Relaxed structures from a DFT study of Ag on La's site in La2O3 (P-3m1)

They can include metastable forms and reference structures, such as a clean host or a free molecule. Learned potentials proposed many of the starting structures, and made any amorphous part.

A periodic cell (AgLa47O72, charge -3, atomic moments summing to 0.6 μB), relaxed in r2SCAN:
120
Lattice="-11.8058 -6.8161 0 0 -13.6322 0 -7.8705 0 12.2532" pbc="T T T"
O -11.824 -13.677 0.03
O -3.878 -13.634 0.035
O -7.895 -6.784 0.031
O -3.992 -6.777 -0.001
O -1.973 -3.482 0
O -5.831 -3.386 0.002
Ag -11.819 -18.22 1.22
La -9.846 -14.854 1.547
La -5.86 -14.76 1.529
La -11.815 -11.409 1.53
La -7.868 -11.368 1.508
La -3.86 -11.335 1.547
La -1.963 -8.023 1.548
La -9.901 -7.914 1.546
La -5.936 -7.932 1.53
La -3.936 -4.55 1.509
La -7.93 -4.521 1.546
La -1.911 -1.108 1.546
O -7.809 -15.877 2.243
O -9.822 -12.531 2.169
O -5.883 -12.475 2.168
O -11.804 -9.162 2.244
O -7.903 -9.095 2.169
O -3.993 -9.062 2.244
O -5.919 -5.662 2.188
O -1.981 -5.711 2.19
O -3.903 -2.276 2.19
O -11.805 -15.841 2.285
O -2.016 -12.533 2.29
O -9.783 -5.717 2.285
O -13.803 -14.778 4.012
O -9.801 -14.779 4.008
O -5.847 -14.74 3.973
O -11.801 -11.432 3.974
O -7.869 -11.368 3.955
O -3.946 -11.335 4.007
O -13.754 -7.98 4.009
O -9.859 -7.984 4.006
O -5.961 -7.929 3.974
O -7.86 -4.522 4.008
O -3.936 -4.55 3.958
La -13.807 -19.336 4.628
La -11.803 -15.871 4.621
La -13.789 -12.51 4.634
La -9.824 -12.515 4.626
La -5.895 -12.485 4.625
La -7.889 -9.099 4.624
La -9.806 -5.706 4.623
La -5.903 -5.669 4.633
La -3.917 -2.287 4.633
La -7.821 -15.89 4.671
La -11.81 -9.146 4.669
La -3.978 -9.065 4.67
O -11.805 -18.181 4.813
O -11.802 -13.647 6.138
O -7.828 -13.623 6.131
O -13.787 -10.266 6.117
O -9.841 -10.27 6.128
O -5.934 -10.207 6.132
O -15.737 -6.815 6.138
O -7.881 -6.824 6.137
O -3.959 -6.791 6.119
O -5.864 -3.407 6.118
O -13.986 -16.913 6.254
O -11.813 -7.072 6.252
O -9.611 -3.299 6.252
La -11.804 -4.551 7.517
La -13.78 -14.799 7.644
La -15.743 -11.366 7.649
La -13.745 -7.955 7.642
La -7.884 -4.528 7.641
La -15.736 -18.142 7.657
La -9.802 -14.799 7.652
La -11.787 -11.419 7.675
La -7.872 -11.368 7.657
La -9.871 -7.973 7.656
La -5.956 -7.947 7.678
La -5.864 -1.099 7.678
O -11.792 -15.941 8.247
O -13.75 -5.663 8.248
O -9.867 -5.679 8.249
O -15.79 -15.86 8.333
O -13.785 -12.501 8.302
O -9.819 -12.518 8.318
O -5.901 -12.477 8.323
O -11.821 -9.163 8.329
O -15.734 -9.105 8.303
O -7.889 -9.107 8.32
O -5.896 -5.677 8.304
O -7.8 -2.258 8.331
O -7.87 -11.368 10.046
O -15.729 -18.189 10.078
O -17.774 -14.757 10.101
O -13.706 -14.76 10.075
O -9.847 -14.781 10.073
O -15.74 -11.366 10.091
O -11.789 -11.432 10.1
O -17.658 -7.91 10.101
O -13.815 -7.91 10.073
O -9.833 -7.947 10.076
O -7.889 -4.612 10.073
O -11.802 -4.548 10.059
La -11.78 -15.929 10.735
La -13.764 -5.656 10.737
La -9.864 -5.699 10.737
La -17.722 -19.277 10.833
La -15.735 -15.878 10.76
La -17.717 -12.508 10.758
La -13.766 -12.505 10.757
La -9.797 -12.514 10.828
La -15.741 -9.084 10.758
La -11.831 -9.106 10.757
La -7.897 -9.132 10.836
La -7.844 -2.297 10.758
O -17.34 -16.837 12.201
O -15.683 -13.617 12.233
O -17.718 -10.288 12.233
O -13.819 -10.193 12.231
O -10.2 -10.007 12.205
O -7.877 -0.431 12.203

A periodic cell (AgLa23O36, charge -3, atomic moments summing to 0.6 μB), relaxed in r2SCAN:
60
Lattice="7.8705 0 -6.1266 -3.9353 6.8161 -6.1266 3.9353 6.8161 6.1266" pbc="T T T"
O 1.93 5.642 -8.345
O 5.935 5.675 -8.21
La 1.92 7.894 -7.672
La 5.959 7.94 -7.678
La 3.914 4.517 -7.619
O 3.928 9.08 -7.567
O 5.508 3.461 -6.218
O -0.011 6.721 -6.158
O 3.837 6.579 -6.056
O 6.128 10.267 -6.053
Ag 7.854 2.264 -4.89
La 3.92 9.081 -4.813
La 3.93 2.228 -4.572
La 5.83 5.595 -4.645
La -1.96 5.693 -4.567
La 1.928 5.673 -4.633
La 7.867 9.059 -4.634
La -0.056 9.169 -4.644
La 5.985 12.481 -4.646
O 5.849 7.916 -4.094
O 1.942 7.989 -4.091
O 3.966 11.336 -4.096
O 5.814 1.069 -3.905
O -0.022 4.507 -3.909
O 3.871 4.487 -3.907
O 7.835 4.642 -3.903
O -1.894 7.912 -3.911
O 7.923 11.333 -3.9
O 3.919 9.082 -2.298
O -0.014 2.263 -2.186
O 1.915 5.733 -2.225
O 5.864 5.715 -2.218
O 7.82 9.019 -2.226
O 0.027 9.082 -2.224
O 2.023 12.491 -2.229
O 3.896 2.222 -2.087
O 9.798 5.713 -2.087
La 7.824 4.599 -1.552
La 1.976 7.964 -1.569
La 5.859 7.962 -1.566
La 3.923 11.323 -1.569
La 3.898 4.549 -1.497
La 0.005 11.361 -1.494
La 1.883 1.098 -1.409
La 0.044 4.49 -1.405
La 9.834 8.018 -1.405
O 2.192 3.703 -0.097
O 0.117 13.257 -0.095
O 7.789 6.844 -0.029
O 0.049 6.86 -0.03
O 3.929 6.894 -0.049
O 2.022 10.166 -0.045
O 5.806 10.192 -0.046
O 5.727 3.579 0.064
La 5.899 5.692 1.492
La 3.923 9.082 1.508
La 1.915 5.685 1.557
O 3.899 4.605 2.219
O 1.982 7.96 2.214
O 5.865 7.959 2.212

A periodic cell (AgLa23O36, charge +3, net moment 1 μB), relaxed in HSE06:
60
Lattice="7.8705 0 -6.1266 -3.9353 6.8161 -6.1266 3.9353 6.8161 6.1266" pbc="T T T"
O 3.912 9.067 -8.581
O 1.859 5.835 -8.472
O 5.872 5.66 -8.322
La 3.844 4.591 -7.696
La 5.858 7.863 -7.617
La 1.977 7.941 -7.46
O 5.49 3.529 -6.246
O 3.888 6.911 -6.21
O 2.023 10.088 -6.163
O 7.707 6.845 -6.124
O 0.154 6.853 -6.101
O 5.727 10.232 -6.093
O 7.831 13.561 -6.105
O 2.026 3.496 -6.018
O 7.166 0.783 -5.347
La 3.83 2.423 -4.712
La 5.749 12.325 -4.676
La -1.96 5.565 -4.563
La 5.869 5.653 -4.619
La 0.076 9.044 -4.563
La 7.771 9.058 -4.634
La 1.908 5.643 -4.475
La 3.882 9.066 -4.526
Ag 8.718 2.71 -4.213
O 7.887 4.498 -4.087
O -1.982 7.897 -4.05
O 7.807 11.359 -4.036
O -0.039 4.518 -3.855
O 3.916 4.628 -3.85
O 5.814 7.902 -3.927
O 3.815 11.341 -3.9
O 1.963 7.895 -3.818
O 4.027 2.25 -2.257
O 7.736 9.104 -2.24
O -0.048 2.241 -2.101
O 5.967 5.661 -2.114
O 9.827 5.703 -2.13
O -0.051 9.048 -2.147
O 3.908 9.111 -2.06
O 1.894 12.595 -2.07
O 1.929 5.582 -1.963
La -0.008 11.267 -1.557
La 2.012 1.229 -1.539
La 4.014 4.546 -1.5
La 7.878 4.473 -1.549
La 5.832 7.953 -1.522
La 9.671 8.07 -1.547
La 3.883 11.418 -1.491
La -0.101 4.497 -1.377
La 1.939 7.912 -1.432
O 1.934 10.299 0.003
O 3.946 6.776 0.077
O 8.001 6.96 0.193
O 1.906 3.273 0.267
La 2.037 5.738 1.542
La 5.875 5.775 1.573
La 3.892 9.102 1.558
O 1.9 7.982 2.142
O 3.968 4.524 2.192
O 5.871 8.026 2.194

A periodic cell (AgLa23O36, charge +2), relaxed in HSE06:
60
Lattice="7.8705 0 -6.1266 -3.9353 6.8161 -6.1266 3.9353 6.8161 6.1266" pbc="T T T"
O 3.905 9.069 -8.579
O 1.887 5.844 -8.461
O 5.852 5.691 -8.319
La 3.856 4.565 -7.68
La 5.871 7.902 -7.612
La 1.975 7.95 -7.462
O 5.478 3.612 -6.176
O 3.89 6.938 -6.179
O 2.018 10.102 -6.156
O 0.163 6.866 -6.096
O 7.71 6.854 -6.12
O 5.739 10.224 -6.123
O 2.035 3.503 -6.002
O 7.037 0.74 -5.405
La 3.815 2.43 -4.693
La 5.824 12.364 -4.695
La -2.035 5.613 -4.583
La 5.839 5.651 -4.628
La 7.819 9.026 -4.58
La 1.89 5.663 -4.479
La 0.084 9.064 -4.547
La 3.91 9.082 -4.519
Ag 8.689 2.69 -4.232
O 7.855 4.482 -4.123
O -1.96 7.917 -4.031
O 7.81 11.307 -3.993
O -0.068 4.557 -3.876
O 5.84 7.914 -3.908
O 3.852 11.347 -3.899
O 3.88 4.618 -3.839
O 1.982 7.915 -3.81
O 4.01 2.248 -2.25
O 9.779 5.663 -2.186
O 7.807 9.055 -2.172
O -0.034 2.29 -2.113
O 5.936 5.639 -2.146
O -0.036 9.065 -2.143
O 1.941 12.585 -2.098
O 1.909 5.599 -1.966
O 3.934 9.114 -2.05
La 1.965 1.205 -1.503
La 7.865 4.483 -1.545
La 3.99 4.551 -1.493
La 5.874 7.923 -1.507
La -0.008 11.317 -1.548
La 3.908 11.422 -1.504
La -0.124 4.528 -1.393
La 1.952 7.94 -1.426
La 9.79 7.981 -1.445
O -0.046 13.444 -0.107
O 3.957 6.763 0.032
O 1.938 10.284 0.005
O 7.88 6.872 0.144
O 1.9 3.262 0.256
La 2.024 5.724 1.532
La 5.908 5.774 1.561
La 3.89 9.131 1.565
O 1.951 7.957 2.137
O 3.966 4.541 2.18
O 5.86 8.034 2.203

A periodic cell (AgLa23O36, charge +1, net moment 1 μB), relaxed in HSE06:
60
Lattice="7.8705 0 -6.1266 -3.9353 6.8161 -6.1266 3.9353 6.8161 6.1266" pbc="T T T"
O 1.894 5.836 -8.467
O 3.872 9.033 -8.402
O 5.864 5.662 -8.286
La 3.858 4.556 -7.679
La 5.871 7.902 -7.645
La 1.975 7.938 -7.435
O 5.476 3.565 -6.175
O 0.121 6.808 -6.115
O 3.857 6.85 -6.139
O 7.761 6.867 -6.128
O 1.967 10.13 -6.133
O 5.772 10.242 -6.084
O 2.013 3.488 -6.026
O 7.065 0.761 -5.39
La 3.813 2.402 -4.698
La 5.828 12.367 -4.702
La -2.003 5.621 -4.567
La 5.824 5.641 -4.622
La 7.81 9.029 -4.59
La 1.904 5.672 -4.489
La 0.04 9.094 -4.55
La 3.903 9.094 -4.54
Ag 8.593 2.623 -4.324
O 7.84 4.573 -4.08
O -1.872 7.858 -3.977
O 7.819 11.311 -3.993
O -0.049 4.544 -3.86
O 1.967 7.938 -3.85
O 5.83 7.911 -3.925
O 3.853 11.355 -3.918
O 3.868 4.594 -3.839
O 4.043 2.208 -2.285
O 7.791 9.05 -2.181
O -0.036 2.29 -2.099
O 5.916 5.65 -2.124
O 9.776 5.674 -2.145
O -0.037 9.096 -2.125
O 3.932 9.117 -2.092
O 1.943 12.575 -2.11
O 1.909 5.65 -2.02
La 7.843 4.457 -1.59
La 1.985 1.219 -1.501
La 3.943 4.518 -1.477
La 5.853 7.926 -1.515
La -0.01 11.338 -1.535
La 3.907 11.426 -1.507
La -0.072 4.532 -1.394
La 1.945 7.956 -1.443
La 9.783 8.001 -1.437
O -0.025 13.458 -0.093
O 2.096 3.339 0.036
O 3.946 6.801 0.035
O 1.97 10.262 0.001
O 7.891 6.93 0.188
La 1.988 5.716 1.553
La 5.896 5.768 1.555
La 3.881 9.12 1.566
O 3.949 4.567 2.206
O 1.941 7.961 2.16
O 5.845 8.027 2.211

A periodic cell (AgLa23O36), relaxed in HSE06:
60
Lattice="7.8705 0 -6.1266 -3.9353 6.8161 -6.1266 3.9353 6.8161 6.1266" pbc="T T T"
O 4.025 9.146 -8.507
O 5.913 5.731 -8.369
O 1.97 5.716 -8.285
La 1.987 7.986 -7.754
La 3.953 4.55 -7.651
La 5.941 7.944 -7.636
O 5.68 3.623 -6.279
O 4.041 6.912 -6.175
O 5.871 10.146 -6.214
O 2.085 10.177 -6.163
O 1.927 3.432 -6.095
O 0.027 6.774 -6.076
O 7.838 6.877 -6.123
La -2.007 5.64 -4.65
La 0.112 9.057 -4.663
La 3.928 2.316 -4.57
La 1.901 5.651 -4.584
La 5.865 5.673 -4.636
La 3.977 9.078 -4.62
La 7.88 9.071 -4.592
La 5.943 12.559 -4.605
Ag 8.696 2.765 -4.205
O 7.865 4.55 -4.055
O -1.99 7.964 -4.113
O 7.862 11.334 -3.953
O 3.985 11.362 -3.977
O 5.71 1.093 -3.937
O -0.029 4.526 -3.917
O 3.907 4.587 -3.903
O 2.011 7.909 -3.948
O 5.917 7.936 -3.929
O 0.021 9.039 -2.269
O 5.913 5.664 -2.174
O 9.816 5.684 -2.239
O 3.944 9.089 -2.166
O 7.871 9.06 -2.163
O 2.004 12.48 -2.199
O -0.004 2.266 -2.117
O 1.932 5.633 -2.069
O 3.869 2.321 -2.029
La -0.006 11.349 -1.555
La 3.967 4.6 -1.511
La 7.892 4.582 -1.481
La 1.977 7.954 -1.517
La 5.92 7.957 -1.512
La 3.968 11.36 -1.531
La 1.897 1.075 -1.434
La -0.1 4.52 -1.44
La 9.848 7.958 -1.443
O -0.003 13.332 -0.187
O 7.855 6.77 -0.062
O 3.924 6.831 0.008
O 1.951 10.209 0.006
O 1.818 3.348 0.239
La 5.966 5.703 1.533
La 2.03 5.765 1.505
La 3.952 9.102 1.541
O 3.974 4.539 2.079
O 1.99 7.976 2.205
O 5.908 7.956 2.205

A periodic cell (AgLa23O36, charge -1, net moment 1 μB), relaxed in HSE06:
60
Lattice="7.8705 0 -6.1266 -3.9353 6.8161 -6.1266 3.9353 6.8161 6.1266" pbc="T T T"
O 1.981 5.69 -8.307
O 5.92 5.718 -8.336
O 3.99 9.13 -8.313
La 1.998 7.963 -7.749
La 5.94 7.956 -7.668
La 3.962 4.537 -7.647
O 5.686 3.588 -6.274
O 5.933 10.163 -6.156
O 0.042 6.741 -6.111
O 3.996 6.846 -6.141
O 2.02 10.222 -6.117
La 0.081 9.093 -4.652
La 3.941 2.283 -4.575
La -1.98 5.655 -4.631
La 1.913 5.666 -4.602
La 5.843 5.663 -4.626
La 3.965 9.082 -4.645
La 7.872 9.066 -4.602
La 5.954 12.532 -4.617
Ag 8.61 2.722 -4.27
O -1.905 7.917 -4.077
O 5.749 1.076 -3.958
O 7.843 4.648 -4.017
O 1.999 7.932 -3.971
O 7.885 11.331 -3.95
O 3.979 11.361 -3.99
O -0.017 4.52 -3.909
O 3.889 4.551 -3.91
O 5.905 7.932 -3.944
O 0.024 9.068 -2.251
O 5.866 5.665 -2.158
O 9.812 5.69 -2.195
O 3.943 9.091 -2.2
O 7.859 9.053 -2.165
O 2.012 12.485 -2.198
O 0 2.266 -2.106
O 3.9 2.283 -2.081
O 1.928 5.672 -2.128
La 3.904 4.559 -1.496
La 7.857 4.578 -1.522
La 1.974 7.964 -1.526
La 5.9 7.951 -1.518
La -0.001 11.365 -1.536
La 3.969 11.358 -1.536
La 1.917 1.093 -1.437
La -0.056 4.523 -1.436
La 9.847 7.965 -1.436
O 0.015 13.353 -0.174
O 7.832 6.794 -0.046
O 0.001 6.899 -0.015
O 3.908 6.855 0.007
O 1.98 10.186 -0.004
O 5.842 10.232 0.011
O 1.979 3.456 0.055
La 2 5.748 1.526
La 5.953 5.695 1.525
La 3.944 9.095 1.541
O 3.961 4.566 2.127
O 1.987 7.977 2.225
O 5.9 7.956 2.208

A periodic cell (AgLa23O36, charge -2), relaxed in HSE06:
60
Lattice="7.8705 0 -6.1266 -3.9353 6.8161 -6.1266 3.9353 6.8161 6.1266" pbc="T T T"
O 1.951 5.651 -8.334
O 5.947 5.714 -8.281
La 1.934 7.893 -7.665
La 5.974 7.953 -7.663
La 3.964 4.517 -7.631
O 3.937 9.088 -7.521
O 5.665 3.478 -6.281
O 3.885 6.548 -6.056
O -0.018 6.789 -6.145
O 6.163 10.312 -6.056
La 3.937 9.087 -4.773
La 3.975 2.225 -4.586
La 5.856 5.609 -4.629
La -1.948 5.736 -4.586
La 1.969 5.673 -4.633
La 7.878 9.09 -4.632
La -0.035 9.165 -4.63
La 5.99 12.488 -4.629
Ag 7.872 2.271 -4.322
O 5.873 7.934 -4.076
O 1.971 7.986 -4.077
O 3.967 11.34 -4.077
O 5.901 1.103 -3.923
O -0.01 4.527 -3.934
O 3.901 4.475 -3.924
O 7.845 4.562 -3.921
O -1.935 7.964 -3.922
O 7.947 11.362 -3.923
O 3.936 9.089 -2.283
O 3.942 2.217 -2.154
O 1.938 5.736 -2.228
O 5.888 5.71 -2.207
O 9.788 5.701 -2.154
O 7.839 9.034 -2.227
O 0.036 9.088 -2.209
O 2.033 12.494 -2.227
O 0.001 2.273 -2.132
La 1.998 7.973 -1.574
La 5.871 7.966 -1.572
La 3.942 11.324 -1.572
La 1.938 1.12 -1.471
La 0.028 4.527 -1.471
La 3.9 4.534 -1.504
La 7.836 4.603 -1.537
La 9.841 7.985 -1.471
La 0.01 11.398 -1.503
O 2.15 3.582 -0.154
O 0.062 13.389 -0.154
O 3.947 6.896 -0.051
O 2.034 10.174 -0.051
O 5.83 10.194 -0.05
O 0.038 6.813 -0.02
O 7.854 6.847 -0.022
O 5.698 3.586 0.069
La 1.909 5.666 1.541
La 5.899 5.683 1.494
La 3.936 9.088 1.514
O 3.897 4.607 2.204
O 1.989 7.949 2.194
O 5.894 7.968 2.193

A periodic cell (AgLa23O36, charge -4), relaxed in HSE06:
60
Lattice="7.8705 0 -6.1266 -3.9353 6.8161 -6.1266 3.9353 6.8161 6.1266" pbc="T T T"
O 1.942 5.63 -8.328
O 5.96 5.621 -8.186
La 1.897 7.893 -7.672
La 5.984 7.905 -7.673
La 3.907 4.502 -7.616
O 3.937 9.08 -7.51
O 5.321 3.465 -6.153
O 0.007 6.732 -6.178
O 3.852 6.561 -6.049
O 6.16 10.263 -6.045
Ag 7.872 2.264 -5.208
La 3.937 9.076 -4.821
La 3.931 2.231 -4.561
La 5.838 5.561 -4.63
La -1.938 5.68 -4.561
La 1.956 5.694 -4.641
La 7.861 9.052 -4.641
La -0.059 9.185 -4.63
La 6.027 12.485 -4.631
O 5.855 7.9 -4.095
O 1.958 8.007 -4.096
O 3.996 11.326 -4.098
O 0.027 4.511 -3.962
O 3.869 4.498 -3.883
O 7.935 11.307 -3.882
O 5.707 1.005 -3.831
O 7.864 4.765 -3.831
O -1.758 7.829 -3.833
O 0.001 2.261 -2.311
O 3.936 9.08 -2.304
O 5.887 5.717 -2.199
O 1.926 5.751 -2.249
O 7.822 9.004 -2.247
O 0.051 9.075 -2.201
O 2.058 12.482 -2.248
O 3.864 2.237 -2.058
O 9.855 5.746 -2.061
La 5.871 7.95 -1.582
La 1.99 7.966 -1.584
La 3.95 11.323 -1.585
La 1.885 1.071 -1.458
La 0.088 4.489 -1.46
La 3.924 4.578 -1.494
La 7.869 4.622 -1.545
La 9.833 8.041 -1.459
La 0.042 11.341 -1.493
O 0.061 6.844 -0.052
O 7.81 6.84 -0.053
O 3.962 6.912 -0.078
O 2.052 10.141 -0.08
O 5.796 10.183 -0.077
O 2.319 3.868 -0.031
O 0.229 13.08 -0.025
O 5.734 3.596 0.078
La 5.933 5.675 1.488
La 3.935 9.076 1.469
La 1.943 5.689 1.568
O 3.941 4.609 2.241
O 5.873 7.93 2.165
O 1.974 7.972 2.165

A periodic cell (AgLa23O36, charge -3, net moment 1 μB), relaxed in HSE06:
60
Lattice="7.8705 0 -6.1266 -3.9353 6.8161 -6.1266 3.9353 6.8161 6.1266" pbc="T T T"
O 1.942 5.634 -8.332
O 5.955 5.663 -8.223
La 1.923 7.886 -7.675
La 5.976 7.93 -7.673
La 3.93 4.504 -7.619
O 3.937 9.078 -7.498
O 5.471 3.458 -6.198
O -0.014 6.742 -6.165
O 3.857 6.54 -6.045
O 6.178 10.28 -6.049
Ag 7.876 2.26 -4.927
La 3.935 9.075 -4.795
La 3.964 2.225 -4.57
La 5.84 5.583 -4.626
La -1.949 5.711 -4.57
La 1.959 5.672 -4.635
La 7.871 9.068 -4.633
La -0.042 9.173 -4.627
La 6.01 12.473 -4.627
O 5.864 7.912 -4.092
O 1.964 7.989 -4.091
O 3.981 11.328 -4.094
O 5.825 1.053 -3.874
O 0.002 4.513 -3.932
O 3.885 4.481 -3.896
O 7.847 4.638 -3.871
O -1.863 7.908 -3.872
O 7.941 11.33 -3.895
O 3.936 9.078 -2.302
O 0 2.26 -2.211
O 1.927 5.735 -2.238
O 5.885 5.71 -2.204
O 7.834 9.011 -2.236
O 0.045 9.073 -2.207
O 2.046 12.488 -2.238
O 3.904 2.219 -2.097
O 9.819 5.718 -2.097
La 1.998 7.965 -1.575
La 5.867 7.955 -1.574
La 3.942 11.31 -1.574
La 1.919 1.08 -1.465
La 0.065 4.512 -1.465
La 3.912 4.553 -1.494
La 7.847 4.601 -1.546
La 9.823 8.006 -1.464
La 0.03 11.358 -1.494
O 2.234 3.744 -0.073
O 3.958 6.906 -0.067
O 2.047 10.143 -0.066
O 5.803 10.183 -0.065
O 0.168 13.213 -0.071
O 0.063 6.826 -0.041
O 7.823 6.849 -0.04
O 5.712 3.595 0.078
La 5.912 5.673 1.493
La 3.935 9.077 1.503
La 1.922 5.662 1.558
O 3.917 4.603 2.229
O 5.887 7.948 2.191
O 1.983 7.952 2.193

A periodic cell (AgLa23O36, charge +4), relaxed in HSE06:
60
Lattice="7.8705 0 -6.1266 -3.9353 6.8161 -6.1266 3.9353 6.8161 6.1266" pbc="T T T"
O 3.902 9.538 -8.467
O 1.866 5.811 -8.284
O 5.885 5.672 -8.247
La 3.799 4.673 -7.683
La 5.719 7.984 -7.67
La 1.94 8.11 -7.586
O 3.889 7.122 -6.287
O 2.066 3.479 -6.173
O 5.867 10.187 -6.203
O 7.837 0.394 -6.13
O -0.091 6.95 -6.1
O 6.407 3.113 -5.962
O 7.937 6.411 -5.895
Ag 7.857 2.06 -4.948
La 4 2.303 -4.632
La -1.992 5.654 -4.609
La 1.967 5.665 -4.607
La 6.05 5.744 -4.567
La -0.107 8.949 -4.576
La 7.9 9.154 -4.6
La 3.914 9.09 -4.528
La 5.897 12.633 -4.519
O -0.013 4.587 -4.052
O 4.075 4.632 -4.108
O 6.231 1.262 -3.953
O -2.385 7.964 -3.967
O 3.92 11.414 -3.999
O 7.798 11.44 -3.973
O 1.94 7.93 -3.912
O 5.932 7.977 -3.938
O 7.871 3.484 -3.53
O 0.031 2.283 -2.371
O 3.936 2.368 -2.23
O 2.038 5.578 -2.162
O 6.121 5.738 -2.213
O 9.818 5.668 -2.205
O -0.083 8.88 -2.154
O 7.939 9.22 -2.161
O 3.926 9.093 -2.066
O 1.847 12.497 -2.145
La 1.952 1.166 -1.593
La 4.14 4.644 -1.621
La 9.9 7.986 -1.603
La -0.058 11.17 -1.56
La 0.009 4.494 -1.546
La 1.985 7.87 -1.521
La 6.003 8.072 -1.512
La 3.853 11.41 -1.519
La 7.963 4.76 -1.075
O 5.928 3.421 -0.06
O 8.041 6.954 0.013
O 1.821 10.28 -0.009
O 3.902 6.62 0.061
O 1.492 3.054 0.184
La 3.965 9.105 1.44
La 2.039 5.696 1.509
La 5.795 5.667 1.585
O 1.978 7.943 2.071
O 5.971 7.962 2.062
O 3.895 4.38 2.166

A periodic cell (AgLa23O36, charge +4), relaxed in DD-RSH-CAM:
60
Lattice="7.8705 0 -6.1266 -3.9353 6.8161 -6.1266 3.9353 6.8161 6.1266" pbc="T T T"
O 3.899 9.521 -8.461
O 1.859 5.815 -8.283
O 5.885 5.664 -8.233
La 3.788 4.682 -7.69
La 5.708 7.988 -7.692
La 1.944 8.12 -7.604
O 3.886 7.14 -6.295
O 2.07 3.474 -6.175
O 5.867 10.197 -6.217
O 7.829 0.432 -6.116
O -0.104 6.956 -6.097
O 6.435 3.084 -5.947
O 7.949 6.361 -5.875
Ag 7.854 2.051 -4.931
La 3.998 2.293 -4.624
La -1.984 5.659 -4.593
La 1.97 5.657 -4.604
La 6.046 5.765 -4.565
La -0.111 8.933 -4.565
La 7.904 9.181 -4.595
La 3.914 9.096 -4.534
La 5.88 12.638 -4.514
O 4.08 4.629 -4.116
O -0.01 4.59 -4.044
O -2.387 7.958 -3.961
O 3.913 11.414 -3.994
O 7.793 11.456 -3.972
O 6.225 1.255 -3.948
O 1.946 7.927 -3.916
O 5.937 7.993 -3.947
O 7.87 3.464 -3.516
O 0.033 2.286 -2.369
O 3.923 2.365 -2.226
O 2.041 5.574 -2.165
O 9.835 5.685 -2.206
O 6.122 5.75 -2.222
O -0.079 8.874 -2.153
O 7.941 9.227 -2.16
O 1.84 12.497 -2.152
O 3.926 9.094 -2.071
La 1.939 1.163 -1.59
La 4.152 4.641 -1.633
La 9.907 7.994 -1.6
La -0.06 11.16 -1.572
La 0.01 4.491 -1.536
La 1.99 7.868 -1.534
La 6.007 8.078 -1.522
La 3.849 11.416 -1.525
La 7.975 4.751 -1.116
O 5.938 3.43 -0.074
O 8.05 6.941 0.004
O 1.813 10.295 -0.009
O 3.895 6.611 0.061
O 1.467 3.02 0.202
La 2.054 5.722 1.514
La 3.971 9.107 1.455
La 5.789 5.657 1.579
O 1.973 7.962 2.074
O 5.972 7.951 2.066
O 3.896 4.366 2.163

A periodic cell (AgLa23O36, charge +3, net moment 1 μB), relaxed in DD-RSH-CAM:
60
Lattice="7.8705 0 -6.1266 -3.9353 6.8161 -6.1266 3.9353 6.8161 6.1266" pbc="T T T"
O 3.93 9.075 -8.579
O 1.855 5.825 -8.479
O 5.867 5.663 -8.322
La 3.843 4.587 -7.706
La 5.862 7.862 -7.621
La 1.97 7.934 -7.467
O 5.476 3.536 -6.244
O 3.884 6.924 -6.223
O 2.011 10.066 -6.167
O 7.704 6.838 -6.123
O 0.163 6.866 -6.102
O 5.726 10.24 -6.082
O 7.845 13.55 -6.108
O 2.025 3.498 -6.013
O 7.192 0.748 -5.359
La 3.812 2.433 -4.717
La 5.743 12.315 -4.679
La -1.965 5.568 -4.553
La 5.877 5.649 -4.612
La 0.074 9.041 -4.554
La 7.768 9.057 -4.625
La 1.909 5.647 -4.472
La 3.878 9.062 -4.527
Ag 8.727 2.709 -4.204
O 7.901 4.491 -4.079
O -1.98 7.906 -4.037
O 7.808 11.356 -4.036
O -0.039 4.524 -3.855
O 5.813 7.901 -3.929
O 3.808 11.338 -3.905
O 3.918 4.639 -3.85
O 1.963 7.895 -3.813
O 4.015 2.259 -2.261
O 7.735 9.097 -2.24
O -0.051 2.244 -2.099
O 5.977 5.658 -2.114
O 9.824 5.701 -2.132
O -0.049 9.056 -2.14
O 3.908 9.112 -2.063
O 1.897 12.597 -2.076
O 1.926 5.581 -1.963
La 7.884 4.465 -1.552
La -0.005 11.274 -1.561
La 2.007 1.229 -1.546
La 4.019 4.553 -1.51
La 5.827 7.951 -1.535
La 9.671 8.068 -1.55
La 3.879 11.42 -1.502
La -0.108 4.5 -1.391
La 1.938 7.913 -1.44
O 1.942 10.31 0.004
O 3.945 6.775 0.074
O 8.02 6.977 0.203
O 1.905 3.264 0.287
La 2.045 5.737 1.552
La 5.868 5.778 1.58
La 3.885 9.107 1.57
O 1.896 7.981 2.142
O 3.969 4.523 2.194
O 5.861 8.024 2.194

A periodic cell (AgLa23O36, charge +2), relaxed in DD-RSH-CAM:
60
Lattice="7.8705 0 -6.1266 -3.9353 6.8161 -6.1266 3.9353 6.8161 6.1266" pbc="T T T"
O 3.918 9.075 -8.575
O 1.881 5.839 -8.467
O 5.835 5.694 -8.321
La 3.847 4.562 -7.687
La 5.872 7.903 -7.612
La 1.974 7.942 -7.458
O 5.469 3.625 -6.178
O 3.887 6.949 -6.184
O 2.014 10.079 -6.157
O 7.71 6.849 -6.117
O 0.175 6.881 -6.095
O 5.737 10.235 -6.112
O 2.034 3.511 -5.995
O 7.041 0.698 -5.433
La 3.802 2.443 -4.7
La 5.824 12.354 -4.699
La -2.047 5.618 -4.574
La 5.857 5.638 -4.62
La 7.82 9.022 -4.576
La 1.884 5.667 -4.469
La 0.084 9.062 -4.543
La 3.914 9.076 -4.517
Ag 8.69 2.685 -4.226
O 7.876 4.476 -4.109
O -1.961 7.925 -4.023
O 7.811 11.302 -3.991
O -0.077 4.566 -3.875
O 5.846 7.91 -3.909
O 3.847 11.345 -3.905
O 3.882 4.631 -3.838
O 1.984 7.918 -3.802
O 4.007 2.247 -2.255
O 9.779 5.662 -2.185
O 7.809 9.053 -2.174
O -0.045 2.296 -2.113
O 5.943 5.634 -2.146
O -0.031 9.067 -2.14
O 1.941 12.589 -2.103
O 1.905 5.6 -1.963
O 3.941 9.121 -2.05
La -0.003 11.318 -1.552
La 1.961 1.214 -1.515
La 7.866 4.473 -1.548
La 3.993 4.551 -1.501
La 5.872 7.919 -1.516
La 3.903 11.428 -1.517
La -0.135 4.541 -1.407
La 1.961 7.946 -1.43
La 9.786 7.974 -1.447
O -0.039 13.422 -0.116
O 3.96 6.754 0.03
O 1.943 10.294 0.002
O 7.879 6.883 0.154
O 1.898 3.255 0.28
La 2.034 5.719 1.538
La 5.912 5.784 1.566
La 3.884 9.143 1.57
O 1.951 7.953 2.134
O 3.974 4.541 2.183
O 5.85 8.036 2.201
